Relaxed structures: CsIF6

In CsIF6, every Cs atom was replaced by Na, K or Rb. Each began in the structure of CsIF6, and the atoms and the lattice relaxed within its symmetry.

CsIF6 (R-3), relaxed in r2SCAN+D3(BJ)-ATM:
{"group": "R-3", "cell": {"a": 7.939, "c": 8.135}, "sites": [["Cs", "3a", 0, 0, 0], ["F", "18f", 0.049, 0.2222, 0.6461], ["I", "3b", 0, 0, 0.5]]}

NaIF6 (R-3), unstable to distortion according to a learned potential, relaxed in r2SCAN:
{"group": "R-3", "cell": {"a": 7.29, "c": 7.313}, "sites": [["F", "18f", 0.0645, 0.2404, 0.6686], ["I", "3b", 0, 0, 0.5], ["Na", "3a", 0, 0, 0]]}

NaIF6 (R-3), unstable to distortion according to a learned potential, relaxed in PBEsol:
{"group": "R-3", "cell": {"a": 7.408, "c": 7.448}, "sites": [["F", "18f", 0.0728, 0.2404, 0.6643], ["I", "3b", 0, 0, 0.5], ["Na", "3a", 0, 0, 0]]}

NaIF6 (R-3), unstable to distortion according to a learned potential, relaxed in r2SCAN+D3(BJ)-ATM:
{"group": "R-3", "cell": {"a": 7.247, "c": 7.254}, "sites": [["F", "18f", 0.063, 0.2408, 0.6704], ["I", "3b", 0, 0, 0.5], ["Na", "3a", 0, 0, 0]]}

KIF6 (R-3), unstable to distortion according to a learned potential, relaxed in PBEsol:
{"group": "R-3", "cell": {"a": 7.683, "c": 7.726}, "sites": [["F", "18f", 0.0709, 0.2334, 0.6566], ["I", "3b", 0, 0, 0.5], ["K", "3a", 0, 0, 0]]}

KIF6 (R-3), unstable to distortion according to a learned potential, relaxed in r2SCAN+D3(BJ)-ATM:
{"group": "R-3", "cell": {"a": 7.504, "c": 7.518}, "sites": [["F", "18f", 0.0588, 0.2342, 0.6619], ["I", "3b", 0, 0, 0.5], ["K", "3a", 0, 0, 0]]}

RbIF6 (R-3), relaxed in PBEsol:
{"group": "R-3", "cell": {"a": 7.86, "c": 7.942}, "sites": [["F", "18f", 0.0696, 0.2291, 0.6512], ["I", "3b", 0, 0, 0.5], ["Rb", "3a", 0, 0, 0]]}

RbIF6 (R-3), relaxed in r2SCAN+D3(BJ)-ATM:
{"group": "R-3", "cell": {"a": 7.68, "c": 7.754}, "sites": [["F", "18f", 0.0551, 0.2295, 0.6553], ["I", "3b", 0, 0, 0.5], ["Rb", "3a", 0, 0, 0]]}

RbIF6 (R-3), held on the lattice of CsIF6, relaxed in r2SCAN:
{"group": "R-3", "cell": {"a": 7.995, "c": 8.204}, "sites": [["F", "18f", 0.1019, 0.2304, 0.6461], ["I", "3b", 0, 0, 0.5], ["Rb", "3a", 0, 0, 0]]}

RbIF6 (R-3), held on the lattice of CsIF6, relaxed in PBEsol:
{"group": "R-3", "cell": {"a": 8.112, "c": 8.273}, "sites": [["F", "18f", 0.1046, 0.2282, 0.6445], ["I", "3b", 0, 0, 0.5], ["Rb", "3a", 0, 0, 0]]}

RbIF6 (R-3), held on the lattice of CsIF6, relaxed in r2SCAN+D3(BJ)-ATM:
{"group": "R-3", "cell": {"a": 7.939, "c": 8.134}, "sites": [["F", "18f", 0.0679, 0.2269, 0.6473], ["I", "3b", 0, 0, 0.5], ["Rb", "3a", 0, 0, 0]]}
